Relaxed structures: C5H11NO5

Hydrostatic pressure was applied to C5H11NO5. The atoms and the lattice relaxed at each pressure.

C5H11NO5 (Cc), relaxed in HSE06+D3 (VASP) (doubtful: two programs disagree under rVV10):
{"group": "Cc", "cell": {"a": 9.216, "b": 10.618, "c": 7.81, "beta": 111.8}, "sites": [["C", "4a", 0.2157, 0.1587, 0.1679], ["C", "4a", 0.2544, 0.1917, 0.3672], ["C", "4a", 0.3023, 0.1843, 0.9015], ["C", "4a", 0.3087, 0.2392, 0.0845], ["C", "4a", 0.3777, 0.4651, 0.1037], ["H", "4a", 0.003, 0.4437, 0.2798], ["H", "4a", 0.007, 0.4709, 0.6175], ["H", "4a", 0.0905, 0.1688, 0.0919], ["H", "4a", 0.1794, 0.3845, 0.9211], ["H", "4a", 0.1829, 0.3934, 0.135], ["H", "4a", 0.1847, 0.1788, 0.5699], ["H", "4a", 0.2452, 0.0595, 0.1628], ["H", "4a", 0.3281, 0.4408, 0.5863], ["H", "4a", 0.4305, 0.2418, 0.1782], ["H", "4a", 0.441, 0.4521, 0.0121], ["H", "4a", 0.4564, 0.451, 0.2456], ["N", "4a", 0.2508, 0.3712, 0.0578], ["O", "4a", 0.0742, 0.4846, 0.2299], ["O", "4a", 0.1558, 0.1468, 0.4371], ["O", "4a", 0.2049, 0.2315, 0.7574], ["O", "4a", 0.368, 0.2556, 0.4545], ["O", "4a", 0.3929, 0.0941, 0.9112]]}

C5H11NO5 (Cc), relaxed in rVV10 (our DFT code) (doubtful: two programs disagree under rVV10):
{"group": "Cc", "cell": {"a": 9.28, "b": 10.622, "c": 7.893, "beta": 112.49}, "sites": [["C", "4a", 0.2154, 0.1565, 0.1662], ["C", "4a", 0.2532, 0.19, 0.3656], ["C", "4a", 0.301, 0.1837, 0.9002], ["C", "4a", 0.3094, 0.2376, 0.0848], ["C", "4a", 0.3801, 0.4668, 0.1058], ["H", "4a", 0.0025, 0.4437, 0.2798], ["H", "4a", 0.0077, 0.4701, 0.6188], ["H", "4a", 0.0897, 0.1663, 0.0875], ["H", "4a", 0.1778, 0.3864, 0.9224], ["H", "4a", 0.1823, 0.1764, 0.5658], ["H", "4a", 0.1851, 0.3935, 0.1383], ["H", "4a", 0.2458, 0.0567, 0.1622], ["H", "4a", 0.3299, 0.4386, 0.5867], ["H", "4a", 0.432, 0.24, 0.1794], ["H", "4a", 0.4425, 0.4526, 0.0144], ["H", "4a", 0.4596, 0.4532, 0.2483], ["N", "4a", 0.2515, 0.3719, 0.0596], ["O", "4a", 0.0758, 0.4858, 0.2335], ["O", "4a", 0.1521, 0.1439, 0.4326], ["O", "4a", 0.2021, 0.2321, 0.7557], ["O", "4a", 0.367, 0.2544, 0.4562], ["O", "4a", 0.3918, 0.0923, 0.9092]]}

C5H11NO5 (Cc), relaxed in r2SCAN+D3(BJ) (our DFT code) (doubtful: two programs disagree under rVV10):
{"group": "Cc", "cell": {"a": 9.229, "b": 10.598, "c": 7.818, "beta": 112.4}, "sites": [["C", "4a", 0.2164, 0.1555, 0.1666], ["C", "4a", 0.2542, 0.1898, 0.3662], ["C", "4a", 0.3012, 0.1836, 0.8996], ["C", "4a", 0.3094, 0.2368, 0.0847], ["C", "4a", 0.3781, 0.4643, 0.105], ["H", "4a", 0.0028, 0.4443, 0.2795], ["H", "4a", 0.0077, 0.4708, 0.6187], ["H", "4a", 0.0908, 0.1644, 0.0882], ["H", "4a", 0.1772, 0.3834, 0.9229], ["H", "4a", 0.1845, 0.1774, 0.5671], ["H", "4a", 0.1848, 0.391, 0.1389], ["H", "4a", 0.2477, 0.0564, 0.1635], ["H", "4a", 0.3279, 0.4416, 0.5874], ["H", "4a", 0.4317, 0.2394, 0.1793], ["H", "4a", 0.4394, 0.4508, 0.0122], ["H", "4a", 0.4584, 0.4501, 0.2471], ["N", "4a", 0.2506, 0.3697, 0.0599], ["O", "4a", 0.0754, 0.4858, 0.2328], ["O", "4a", 0.1546, 0.1444, 0.4343], ["O", "4a", 0.2045, 0.2331, 0.7555], ["O", "4a", 0.3672, 0.2545, 0.455], ["O", "4a", 0.39, 0.092, 0.9084]]}

C5H11NO5 (Cc), relaxed in r2SCAN+D3(BJ)-ATM (our DFT code):
{"group": "Cc", "cell": {"a": 9.24, "b": 10.638, "c": 7.83, "beta": 112.2}, "sites": [["C", "4a", 0.217, 0.1558, 0.1677], ["C", "4a", 0.2551, 0.1903, 0.3668], ["C", "4a", 0.3014, 0.1834, 0.9001], ["C", "4a", 0.3094, 0.2368, 0.0847], ["C", "4a", 0.377, 0.4637, 0.1036], ["H", "4a", 0.0026, 0.4446, 0.2796], ["H", "4a", 0.0073, 0.471, 0.6189], ["H", "4a", 0.0917, 0.1644, 0.0902], ["H", "4a", 0.1771, 0.3822, 0.9228], ["H", "4a", 0.1841, 0.3905, 0.1381], ["H", "4a", 0.1859, 0.1775, 0.568], ["H", "4a", 0.2485, 0.0571, 0.1646], ["H", "4a", 0.3265, 0.4427, 0.585], ["H", "4a", 0.4313, 0.2399, 0.1786], ["H", "4a", 0.4387, 0.4498, 0.0113], ["H", "4a", 0.4567, 0.4501, 0.2455], ["N", "4a", 0.2502, 0.3691, 0.0594], ["O", "4a", 0.075, 0.4857, 0.2324], ["O", "4a", 0.1561, 0.1448, 0.4356], ["O", "4a", 0.2054, 0.2328, 0.7565], ["O", "4a", 0.3676, 0.255, 0.4545], ["O", "4a", 0.3897, 0.092, 0.909]]}

C5H11NO5 (Cc), at 2 GPa, relaxed in HSE06+D3 (VASP):
{"group": "Cc", "cell": {"a": 9.132, "b": 10.239, "c": 7.704, "beta": 113.92}, "sites": [["C", "4a", 0.2137, 0.1532, 0.1596], ["C", "4a", 0.2515, 0.1855, 0.3631], ["C", "4a", 0.3016, 0.1872, 0.8965], ["C", "4a", 0.3099, 0.2391, 0.0845], ["C", "4a", 0.3825, 0.4718, 0.1154], ["H", "4a", 0.0028, 0.4386, 0.2788], ["H", "4a", 0.0076, 0.4713, 0.6157], ["H", "4a", 0.0859, 0.1641, 0.0753], ["H", "4a", 0.1748, 0.1815, 0.5601], ["H", "4a", 0.1761, 0.3938, 0.922], ["H", "4a", 0.1852, 0.3962, 0.1418], ["H", "4a", 0.2455, 0.0511, 0.1549], ["H", "4a", 0.3336, 0.4305, 0.6051], ["H", "4a", 0.4348, 0.2393, 0.1848], ["H", "4a", 0.4418, 0.4623, 0.019], ["H", "4a", 0.4676, 0.453, 0.2596], ["N", "4a", 0.2521, 0.3756, 0.0625], ["O", "4a", 0.0762, 0.4832, 0.2339], ["O", "4a", 0.1438, 0.1472, 0.424], ["O", "4a", 0.2008, 0.238, 0.7483], ["O", "4a", 0.3733, 0.2438, 0.4626], ["O", "4a", 0.3935, 0.094, 0.9055]]}

C5H11NO5 (Cc), at 2 GPa, relaxed in rVV10 (our DFT code):
{"group": "Cc", "cell": {"a": 9.218, "b": 10.243, "c": 7.778, "beta": 114.87}, "sites": [["C", "4a", 0.2138, 0.1507, 0.157], ["C", "4a", 0.2509, 0.184, 0.361], ["C", "4a", 0.2999, 0.1876, 0.8939], ["C", "4a", 0.3106, 0.2376, 0.0841], ["C", "4a", 0.3849, 0.4735, 0.1218], ["H", "4a", 0.0015, 0.436, 0.276], ["H", "4a", 0.0071, 0.4721, 0.615], ["H", "4a", 0.0855, 0.1609, 0.0692], ["H", "4a", 0.1722, 0.1819, 0.5547], ["H", "4a", 0.1757, 0.3961, 0.9223], ["H", "4a", 0.1859, 0.3952, 0.1432], ["H", "4a", 0.2473, 0.0482, 0.154], ["H", "4a", 0.3353, 0.4281, 0.6083], ["H", "4a", 0.4364, 0.2374, 0.186], ["H", "4a", 0.4466, 0.4628, 0.0293], ["H", "4a", 0.4683, 0.4549, 0.2685], ["N", "4a", 0.2527, 0.3761, 0.0642], ["O", "4a", 0.0767, 0.482, 0.2353], ["O", "4a", 0.1393, 0.147, 0.4174], ["O", "4a", 0.1985, 0.2411, 0.745], ["O", "4a", 0.3742, 0.241, 0.4651], ["O", "4a", 0.3911, 0.0929, 0.9015]]}

C5H11NO5 (Cc), at 2 GPa, relaxed in r2SCAN+D3(BJ) (our DFT code):
{"group": "Cc", "cell": {"a": 9.115, "b": 10.22, "c": 7.705, "beta": 114.56}, "sites": [["C", "4a", 0.2139, 0.1495, 0.1585], ["C", "4a", 0.2515, 0.1827, 0.3629], ["C", "4a", 0.301, 0.1869, 0.8952], ["C", "4a", 0.3106, 0.2366, 0.0854], ["C", "4a", 0.3827, 0.4709, 0.115], ["H", "4a", 0.0029, 0.438, 0.2779], ["H", "4a", 0.0086, 0.4718, 0.6168], ["H", "4a", 0.0853, 0.1591, 0.0717], ["H", "4a", 0.1727, 0.3917, 0.9242], ["H", "4a", 0.1735, 0.182, 0.5572], ["H", "4a", 0.1869, 0.3938, 0.1466], ["H", "4a", 0.2482, 0.0476, 0.1557], ["H", "4a", 0.3331, 0.4314, 0.6046], ["H", "4a", 0.4364, 0.2367, 0.1873], ["H", "4a", 0.439, 0.4603, 0.0162], ["H", "4a", 0.4707, 0.4524, 0.2594], ["N", "4a", 0.2515, 0.3736, 0.0651], ["O", "4a", 0.0779, 0.4837, 0.2371], ["O", "4a", 0.1399, 0.1476, 0.42], ["O", "4a", 0.2013, 0.2408, 0.747], ["O", "4a", 0.3757, 0.2381, 0.466], ["O", "4a", 0.391, 0.0921, 0.9031]]}

C5H11NO5 (Cc), at 2 GPa, relaxed in r2SCAN+D3(BJ)-ATM (our DFT code):
{"group": "Cc", "cell": {"a": 9.127, "b": 10.245, "c": 7.714, "beta": 114.44}, "sites": [["C", "4a", 0.2142, 0.1499, 0.1589], ["C", "4a", 0.2517, 0.1831, 0.3629], ["C", "4a", 0.301, 0.1866, 0.8952], ["C", "4a", 0.3105, 0.2365, 0.0851], ["C", "4a", 0.3823, 0.4704, 0.1152], ["H", "4a", 0.0029, 0.4385, 0.2779], ["H", "4a", 0.0085, 0.4717, 0.6168], ["H", "4a", 0.0858, 0.1593, 0.0726], ["H", "4a", 0.1733, 0.3913, 0.9238], ["H", "4a", 0.1743, 0.1813, 0.5576], ["H", "4a", 0.1864, 0.3933, 0.1455], ["H", "4a", 0.2483, 0.0482, 0.156], ["H", "4a", 0.3326, 0.4321, 0.6042], ["H", "4a", 0.436, 0.2369, 0.1865], ["H", "4a", 0.4396, 0.4598, 0.0175], ["H", "4a", 0.4693, 0.4521, 0.2597], ["N", "4a", 0.2514, 0.3732, 0.0645], ["O", "4a", 0.0777, 0.4838, 0.2366], ["O", "4a", 0.1412, 0.1469, 0.4209], ["O", "4a", 0.2014, 0.2401, 0.7472], ["O", "4a", 0.3749, 0.2396, 0.4649], ["O", "4a", 0.3909, 0.0921, 0.9032]]}

C5H11NO5 (Cc), at 4 GPa, relaxed in HSE06+D3 (VASP):
{"group": "Cc", "cell": {"a": 9.037, "b": 10.019, "c": 7.628, "beta": 115.13}, "sites": [["C", "4a", 0.1138, 0.0253, 0.3791], ["C", "4a", 0.1893, 0.2615, 0.4147], ["C", "4a", 0.1985, 0.311, 0.6059], ["C", "4a", 0.2512, 0.3175, 0.1393], ["C", "4a", 0.2884, 0.3504, 0.3452], ["H", "4a", 0.0248, 0.046, 0.2329], ["H", "4a", 0.0564, 0.0343, 0.478], ["H", "4a", 0.0621, 0.263, 0.3099], ["H", "4a", 0.162, 0.0747, 0.8867], ["H", "4a", 0.2547, 0.4543, 0.3487], ["H", "4a", 0.3133, 0.1024, 0.3531], ["H", "4a", 0.3265, 0.1018, 0.5774], ["H", "4a", 0.3318, 0.3134, 0.9453], ["H", "4a", 0.4182, 0.3389, 0.435], ["H", "4a", 0.4921, 0.028, 0.8857], ["H", "4a", 0.4973, 0.0648, 0.2217], ["N", "4a", 0.2472, 0.1226, 0.4343], ["O", "4a", 0.1066, 0.4067, 0.5979], ["O", "4a", 0.1231, 0.2643, 0.0321], ["O", "4a", 0.3004, 0.2565, 0.7564], ["O", "4a", 0.3657, 0.3486, 0.0844], ["O", "4a", 0.4223, 0.0178, 0.2634]]}

C5H11NO5 (Cc), at 4 GPa, relaxed in rVV10 (our DFT code):
{"group": "Cc", "cell": {"a": 9.107, "b": 10.039, "c": 7.699, "beta": 116.0}, "sites": [["C", "4a", 0.111, 0.0241, 0.3778], ["C", "4a", 0.1888, 0.2628, 0.4137], ["C", "4a", 0.1998, 0.3099, 0.607], ["C", "4a", 0.252, 0.3193, 0.1401], ["C", "4a", 0.2893, 0.3524, 0.347], ["H", "4a", 0.0194, 0.0445, 0.2309], ["H", "4a", 0.0564, 0.0348, 0.4784], ["H", "4a", 0.0606, 0.2653, 0.3071], ["H", "4a", 0.1591, 0.0766, 0.8861], ["H", "4a", 0.2545, 0.4567, 0.3497], ["H", "4a", 0.3097, 0.1023, 0.3475], ["H", "4a", 0.3287, 0.1005, 0.5748], ["H", "4a", 0.3345, 0.3108, 0.9494], ["H", "4a", 0.4197, 0.3411, 0.44], ["H", "4a", 0.4927, 0.0266, 0.8853], ["H", "4a", 0.4987, 0.0687, 0.2243], ["N", "4a", 0.246, 0.1221, 0.431], ["O", "4a", 0.1098, 0.4077, 0.6009], ["O", "4a", 0.1205, 0.2706, 0.0273], ["O", "4a", 0.3013, 0.2516, 0.7578], ["O", "4a", 0.3714, 0.3457, 0.0904], ["O", "4a", 0.4218, 0.0192, 0.2607]]}

C5H11NO5 (Cc), at 4 GPa, relaxed in r2SCAN+D3(BJ) (our DFT code):
{"group": "Cc", "cell": {"a": 9.002, "b": 10.02, "c": 7.621, "beta": 115.86}, "sites": [["C", "4a", 0.1129, 0.0265, 0.3842], ["C", "4a", 0.1886, 0.2635, 0.4123], ["C", "4a", 0.1988, 0.3101, 0.6059], ["C", "4a", 0.2516, 0.3208, 0.1383], ["C", "4a", 0.2895, 0.3535, 0.346], ["H", "4a", 0.0162, 0.0467, 0.2398], ["H", "4a", 0.0602, 0.2658, 0.305], ["H", "4a", 0.0645, 0.0371, 0.4914], ["H", "4a", 0.1606, 0.0735, 0.8893], ["H", "4a", 0.2537, 0.4569, 0.3488], ["H", "4a", 0.3082, 0.1033, 0.3434], ["H", "4a", 0.3319, 0.1041, 0.5726], ["H", "4a", 0.3335, 0.3106, 0.9473], ["H", "4a", 0.4204, 0.3426, 0.4387], ["H", "4a", 0.4914, 0.027, 0.8834], ["H", "4a", 0.4973, 0.0668, 0.2226], ["N", "4a", 0.2469, 0.1242, 0.4296], ["O", "4a", 0.11, 0.408, 0.5995], ["O", "4a", 0.1191, 0.2739, 0.0259], ["O", "4a", 0.2986, 0.2513, 0.7563], ["O", "4a", 0.3711, 0.3454, 0.0883], ["O", "4a", 0.4206, 0.0174, 0.2585]]}

C5H11NO5 (Cc), at 4 GPa, relaxed in r2SCAN+D3(BJ)-ATM (our DFT code):
{"group": "Cc", "cell": {"a": 9.016, "b": 10.038, "c": 7.629, "beta": 115.79}, "sites": [["C", "4a", 0.1136, 0.0268, 0.3837], ["C", "4a", 0.1888, 0.2635, 0.4127], ["C", "4a", 0.1989, 0.3103, 0.606], ["C", "4a", 0.251, 0.3206, 0.1383], ["C", "4a", 0.2889, 0.3534, 0.3457], ["H", "4a", 0.018, 0.0469, 0.2391], ["H", "4a", 0.0606, 0.2655, 0.3059], ["H", "4a", 0.064, 0.0371, 0.4897], ["H", "4a", 0.1616, 0.073, 0.8893], ["H", "4a", 0.253, 0.4566, 0.3483], ["H", "4a", 0.3091, 0.1038, 0.3448], ["H", "4a", 0.3315, 0.1045, 0.5732], ["H", "4a", 0.3328, 0.3115, 0.9471], ["H", "4a", 0.4196, 0.3429, 0.4378], ["H", "4a", 0.4913, 0.0272, 0.8835], ["H", "4a", 0.4973, 0.0664, 0.2228], ["N", "4a", 0.2473, 0.1245, 0.4303], ["O", "4a", 0.1097, 0.4077, 0.5994], ["O", "4a", 0.1193, 0.2728, 0.0266], ["O", "4a", 0.2989, 0.2522, 0.7563], ["O", "4a", 0.3698, 0.3464, 0.0877], ["O", "4a", 0.4208, 0.0173, 0.2591]]}

C5H11NO5 (Cc), at 6 GPa, relaxed in HSE06+D3 (VASP):
{"group": "Cc", "cell": {"a": 8.938, "b": 9.864, "c": 7.567, "beta": 116.02}, "sites": [["C", "4a", 0.1112, 0.024, 0.3807], ["C", "4a", 0.1888, 0.2622, 0.4127], ["C", "4a", 0.1982, 0.3094, 0.6061], ["C", "4a", 0.2534, 0.3199, 0.14], ["C", "4a", 0.2907, 0.3534, 0.3478], ["H", "4a", 0.015, 0.0459, 0.235], ["H", "4a", 0.0595, 0.2652, 0.3042], ["H", "4a", 0.0607, 0.0334, 0.487], ["H", "4a", 0.1579, 0.0778, 0.8845], ["H", "4a", 0.2554, 0.4585, 0.3506], ["H", "4a", 0.3096, 0.1007, 0.3451], ["H", "4a", 0.3308, 0.0999, 0.5749], ["H", "4a", 0.3355, 0.3091, 0.9472], ["H", "4a", 0.4224, 0.3415, 0.4418], ["H", "4a", 0.492, 0.0268, 0.8854], ["H", "4a", 0.4976, 0.0679, 0.2209], ["N", "4a", 0.2465, 0.1217, 0.4304], ["O", "4a", 0.1071, 0.4076, 0.5991], ["O", "4a", 0.1204, 0.2705, 0.0275], ["O", "4a", 0.2998, 0.251, 0.7581], ["O", "4a", 0.3721, 0.3456, 0.0885], ["O", "4a", 0.4211, 0.0189, 0.2597]]}

C5H11NO5 (Cc), at 6 GPa, relaxed in rVV10 (our DFT code):
{"group": "Cc", "cell": {"a": 8.998, "b": 9.914, "c": 7.628, "beta": 116.89}, "sites": [["C", "4a", 0.1069, 0.0235, 0.3804], ["C", "4a", 0.1883, 0.2632, 0.4111], ["C", "4a", 0.1996, 0.3075, 0.607], ["C", "4a", 0.2553, 0.3211, 0.1407], ["C", "4a", 0.2927, 0.3544, 0.3499], ["H", "4a", 0.0073, 0.0445, 0.234], ["H", "4a", 0.0579, 0.268, 0.3004], ["H", "4a", 0.0605, 0.0357, 0.4896], ["H", "4a", 0.1531, 0.0789, 0.8852], ["H", "4a", 0.2569, 0.4597, 0.3524], ["H", "4a", 0.3037, 0.0998, 0.337], ["H", "4a", 0.3329, 0.0984, 0.5707], ["H", "4a", 0.339, 0.3036, 0.9512], ["H", "4a", 0.4251, 0.3419, 0.4476], ["H", "4a", 0.493, 0.0253, 0.8849], ["H", "4a", 0.4991, 0.0724, 0.2241], ["N", "4a", 0.2442, 0.1209, 0.4257], ["O", "4a", 0.1119, 0.4084, 0.6026], ["O", "4a", 0.1178, 0.2786, 0.0217], ["O", "4a", 0.2999, 0.2445, 0.7589], ["O", "4a", 0.3796, 0.3391, 0.0953], ["O", "4a", 0.4208, 0.0198, 0.2565]]}

C5H11NO5 (Cc), at 6 GPa, relaxed in r2SCAN+D3(BJ) (our DFT code):
{"group": "Cc", "cell": {"a": 8.905, "b": 9.887, "c": 7.54, "beta": 116.87}, "sites": [["C", "4a", 0.108, 0.0254, 0.3863], ["C", "4a", 0.1879, 0.2632, 0.4093], ["C", "4a", 0.1988, 0.3071, 0.606], ["C", "4a", 0.2556, 0.3222, 0.1391], ["C", "4a", 0.2932, 0.3547, 0.3495], ["H", "4a", 0.0032, 0.0467, 0.2429], ["H", "4a", 0.0574, 0.2684, 0.2974], ["H", "4a", 0.0687, 0.0375, 0.5023], ["H", "4a", 0.1528, 0.0767, 0.8874], ["H", "4a", 0.2569, 0.4594, 0.3524], ["H", "4a", 0.301, 0.0998, 0.3322], ["H", "4a", 0.3353, 0.1006, 0.568], ["H", "4a", 0.3387, 0.3031, 0.9495], ["H", "4a", 0.426, 0.3422, 0.4475], ["H", "4a", 0.4922, 0.0257, 0.8833], ["H", "4a", 0.4981, 0.0711, 0.223], ["N", "4a", 0.2441, 0.1221, 0.4237], ["O", "4a", 0.1129, 0.4083, 0.6018], ["O", "4a", 0.1173, 0.2815, 0.0197], ["O", "4a", 0.2974, 0.2433, 0.7577], ["O", "4a", 0.38, 0.3386, 0.0939], ["O", "4a", 0.4202, 0.0182, 0.2544]]}

C5H11NO5 (Cc), at 6 GPa, relaxed in r2SCAN+D3(BJ)-ATM (our DFT code):
{"group": "Cc", "cell": {"a": 8.91, "b": 9.907, "c": 7.551, "beta": 116.77}, "sites": [["C", "4a", 0.1086, 0.0256, 0.3853], ["C", "4a", 0.1881, 0.2633, 0.4099], ["C", "4a", 0.1988, 0.3074, 0.6062], ["C", "4a", 0.2549, 0.3222, 0.1391], ["C", "4a", 0.2927, 0.3547, 0.3492], ["H", "4a", 0.0051, 0.0467, 0.2414], ["H", "4a", 0.0577, 0.2681, 0.2986], ["H", "4a", 0.0676, 0.0373, 0.4998], ["H", "4a", 0.1541, 0.0761, 0.887], ["H", "4a", 0.2562, 0.4591, 0.3521], ["H", "4a", 0.3026, 0.1005, 0.3341], ["H", "4a", 0.335, 0.1011, 0.5689], ["H", "4a", 0.338, 0.3037, 0.9495], ["H", "4a", 0.4254, 0.3426, 0.4465], ["H", "4a", 0.4921, 0.0261, 0.8834], ["H", "4a", 0.4981, 0.0704, 0.2231], ["N", "4a", 0.2448, 0.1225, 0.4246], ["O", "4a", 0.1125, 0.4081, 0.6017], ["O", "4a", 0.117, 0.2812, 0.0204], ["O", "4a", 0.2975, 0.2442, 0.7577], ["O", "4a", 0.379, 0.3391, 0.0934], ["O", "4a", 0.4202, 0.0179, 0.255]]}
